Relaxed structures: Bi2InGaO6

Hydrostatic pressure was applied to Bi2InGaO6. The atoms and the lattice relaxed at each pressure.

Bi2InGaO6 (P-6m2), at 4.5 GPa, relaxed in PBEsol (VASP):
{"group": "P-6m2", "cell": {"a": 3.638, "c": 12.165}, "sites": [["Bi", "2i", "2/3", "1/3", 0.2384], ["Ga", "1a", 0, 0, 0], ["In", "1d", "1/3", "2/3", 0.5], ["O", "1e", "2/3", "1/3", 0], ["O", "1f", "2/3", "1/3", 0.5], ["O", "2g", 0, 0, 0.1515], ["O", "2h", "1/3", "2/3", 0.3274]]}
